Relaxed structures: Mo3Si

Biaxial strain was applied to Mo3Si in the (001) plane. Positive strain is tensile. The atoms and the rest of the lattice relaxed, so that the only stress is the imposed one.

Mo3Si (Pm-3n), relaxed in revTPSS (VASP):
{"group": "Pm-3n", "cell": {"a": 4.878}, "sites": [["Mo", "6c", 0, 0.5, 0.25], ["Si", "2a", 0, 0, 0]]}

Mo3Si (Pm-3n), -3% biaxial strain in the (001) plane, relaxed in r2SCAN (VASP):
{"group": "P4_2/mmc", "cell": {"a": 4.743, "c": 4.986}, "sites": [["Mo", "2e", 0, 0, 0.25], ["Mo", "4k", 0.2504, 0.5, 0.5], ["Si", "2c", 0, 0.5, 0]]}

Mo3Si (Pm-3n), -3% biaxial strain in the (001) plane, relaxed in PBEsol (GPAW):
{"group": "P4_2/mmc", "cell": {"a": 4.716, "c": 4.957}, "sites": [["Mo", "2e", 0, 0, 0.25], ["Mo", "4k", 0.2501, 0.5, 0.5], ["Si", "2c", 0, 0.5, 0]]}

Mo3Si (Pm-3n), -1.5% biaxial strain in the (001) plane, relaxed in r2SCAN (VASP):
{"group": "P4_2/mmc", "cell": {"a": 4.817, "c": 4.936}, "sites": [["Mo", "2e", 0, 0, 0.25], ["Mo", "4k", 0.2503, 0.5, 0.5], ["Si", "2c", 0, 0.5, 0]]}

Mo3Si (Pm-3n), -1.5% biaxial strain in the (001) plane, relaxed in PBEsol (GPAW):
{"group": "P4_2/mmc", "cell": {"a": 4.789, "c": 4.907}, "sites": [["Mo", "2e", 0, 0, 0.25], ["Mo", "4k", 0.2501, 0.5, 0.5], ["Si", "2c", 0, 0.5, 0]]}

Mo3Si (Pm-3n), +1.5% biaxial strain in the (001) plane, relaxed in r2SCAN (VASP):
{"group": "P4_2/mmc", "cell": {"a": 4.963, "c": 4.849}, "sites": [["Mo", "2e", 0, 0, 0.25], ["Mo", "4k", 0.2495, 0.5, 0.5], ["Si", "2c", 0, 0.5, 0]]}

Mo3Si (Pm-3n), +1.5% biaxial strain in the (001) plane, relaxed in PBEsol (GPAW):
{"group": "P4_2/mmc", "cell": {"a": 4.935, "c": 4.821}, "sites": [["Mo", "2e", 0, 0, 0.25], ["Mo", "4k", 0.2498, 0.5, 0.5], ["Si", "2c", 0, 0.5, 0]]}

Mo3Si (Pm-3n), +3% biaxial strain in the (001) plane, relaxed in r2SCAN (VASP):
{"group": "P4_2/mmc", "cell": {"a": 5.037, "c": 4.811}, "sites": [["Mo", "2e", 0, 0, 0.25], ["Mo", "4k", 0.2492, 0.5, 0.5], ["Si", "2c", 0, 0.5, 0]]}

Mo3Si (Pm-3n), +3% biaxial strain in the (001) plane, relaxed in PBEsol (GPAW):
{"group": "P4_2/mmc", "cell": {"a": 5.008, "c": 4.784}, "sites": [["Mo", "2e", 0, 0, 0.25], ["Mo", "4k", 0.2496, 0.5, 0.5], ["Si", "2c", 0, 0.5, 0]]}

Mo3Si (Pm-3n), +3% biaxial strain in the (001) plane, relaxed in revTPSS (VASP):
{"group": "P4_2/mmc", "cell": {"a": 5.024, "c": 4.802}, "sites": [["Mo", "2e", 0, 0, 0.25], ["Mo", "4k", 0.2495, 0.5, 0.5], ["Si", "2c", 0, 0.5, 0]]}

Mo3Si (Pm-3n), +3% biaxial strain in the (001) plane, other dimensions held, relaxed in r2SCAN (VASP):
{"group": "P4_2/mmc", "cell": {"a": 5.037, "c": 4.89}, "sites": [["Mo", "2e", 0, 0, 0.25], ["Mo", "4k", 0.2492, 0.5, 0.5], ["Si", "2c", 0, 0.5, 0]]}

Mo3Si (Pm-3n), +3% biaxial strain in the (001) plane, other dimensions held, relaxed in PBEsol (GPAW):
{"group": "P4_2/mmc", "cell": {"a": 5.008, "c": 4.862}, "sites": [["Mo", "2e", 0, 0, 0.25], ["Mo", "4k", 0.2496, 0.5, 0.5], ["Si", "2c", 0, 0.5, 0]]}
